Relaxed structures: TaWSi4

Films of TaWSi4 with (100) faces were cut to different thicknesses. Each has the bulk's composition, and bare surfaces. Indices refer to the conventional cell of the ordered crystal (Cmmm). On the tetragonal axes of the simpler crystal in which Ta and W aren't told apart, (100) is of the type {110}. The in-plane lattice was held at the bulk's, and all atoms relaxed.

The (100) surface of TaWSi4 (Cmmm), 4.6 Å film, relaxed in PBEsol (VASP):
12
Lattice="7.9693 0 0 0 4.5696 0 0 0 15.2862" pbc="T T F"
Si 2.47 2.285 6.31
Si 5.499 2.285 6.31
Si 1.298 0 6.518
Ta 3.985 0 6.502
Si 6.671 0 6.518
W 0 2.285 6.962
W 3.985 2.285 8.324
Ta 0 0 8.784
Si 2.687 0 8.768
Si 5.283 0 8.768
Si 1.515 2.285 8.976
Si 6.455 2.285 8.976

The (100) surface of TaWSi4 (Cmmm), 6.9 Å film, relaxed in PBEsol (VASP):
18
Lattice="7.9693 0 0 0 4.5696 0 0 0 17.5724" pbc="T T F"
Si 1.265 0 6.415
Si 6.704 0 6.415
Ta 3.985 0 6.521
Si 2.642 2.285 6.524
Si 5.328 2.285 6.524
W 0 2.285 6.685
Ta 0 0 8.786
Si 2.689 0 8.786
Si 5.28 0 8.786
Si 1.33 2.285 8.786
W 3.985 2.285 8.786
Si 6.639 2.285 8.786
W 0 2.285 10.887
Si 2.642 2.285 11.049
Si 5.328 2.285 11.049
Ta 3.985 0 11.052
Si 1.265 0 11.158
Si 6.704 0 11.158

The (100) surface of TaWSi4 (Cmmm), 9.1 Å film, relaxed in PBEsol (VASP):
24
Lattice="7.9693 0 0 0 4.5696 0 0 0 19.8586" pbc="T T F"
Si 1.262 0 6.421
Si 6.707 0 6.421
Ta 3.985 0 6.46
Si 2.637 2.285 6.513
Si 5.332 2.285 6.513
W 0 2.285 6.696
Si 2.675 0 8.731
Si 5.294 0 8.731
Ta 0 0 8.784
Si 1.335 2.285 8.801
W 3.985 2.285 8.795
Si 6.634 2.285 8.801
Si 1.31 0 11.128
Ta 3.985 0 11.074
Si 6.66 0 11.128
W 0 2.285 11.063
Si 2.65 2.285 11.058
Si 5.32 2.285 11.058
W 3.985 2.285 13.163
Si 1.347 2.285 13.345
Si 6.622 2.285 13.345
Ta 0 0 13.398
Si 2.722 0 13.438
Si 5.247 0 13.438
